Relaxed structures: TaSbO5

A uniaxial stress strained TaSbO5 along [010]. Positive strain is tensile. Indices refer to the conventional cell of the ordered crystal (Pm). The atoms and the rest of the lattice relaxed, so that the only stress is the imposed one.

TaSbO5 (Pm), +1.2% uniaxial strain along [010], relaxed in PBE (VASP):
{"group": "Pm", "cell": {"a": 3.89, "b": 3.909, "c": 6.853, "beta": 106.47}, "sites": [["O", "1a", 0.0001, 0, 0.5006], ["O", "1a", 0.3119, 0, 0.124], ["O", "1a", 0.6885, 0, 0.8769], ["O", "1b", 0.1486, 0.5, 0.7964], ["O", "1b", 0.8572, 0.5, 0.2147], ["Sb", "1a", 0.8508, 0, 0.2019], ["Ta", "1a", 0.1428, 0, 0.7855]]}

TaSbO5 (Pm), +2.4% uniaxial strain along [010], relaxed in PBE (VASP):
{"group": "Amm2", "cell": {"a": 3.955, "b": 3.887, "c": 13.142}, "sites": [["O", "2a", 0, 0, 0.1885], ["O", "2a", 0, 0, 0.5004], ["O", "2a", 0, 0, 0.8119], ["O", "2b", 0.5, 0, 0.3577], ["O", "2b", 0.5, 0, 0.6474], ["Sb", "2a", 0, 0, 0.3512], ["Ta", "2a", 0, 0, 0.6429]]}

TaSbO5 (Pm), +3.6% uniaxial strain along [010], relaxed in PBE (VASP) (doubtful):
{"group": "Pm", "cell": {"a": 3.885, "b": 4.002, "c": 6.851, "beta": 106.47}, "sites": [["O", "1a", 0.0005, 0, 0.5008], ["O", "1a", 0.3117, 0, 0.1235], ["O", "1a", 0.6885, 0, 0.877], ["O", "1b", 0.1468, 0.5, 0.7936], ["O", "1b", 0.8582, 0.5, 0.2166], ["Sb", "1a", 0.8514, 0, 0.2027], ["Ta", "1a", 0.1429, 0, 0.7858]]}

TaSbO5 (Pm), +3.6% uniaxial strain along [010], other dimensions held, relaxed in PBE (VASP):
{"group": "Pm", "cell": {"a": 3.895, "b": 4.002, "c": 6.817, "beta": 105.42}, "sites": [["O", "1a", 0.308, 0, 0.1235], ["O", "1a", 0.6935, 0, 0.8769], ["O", "1a", 0.9971, 0, 0.501], ["O", "1b", 0.1589, 0.5, 0.7935], ["O", "1b", 0.8493, 0.5, 0.2167], ["Sb", "1a", 0.8451, 0, 0.2026], ["Ta", "1a", 0.1482, 0, 0.7858]]}
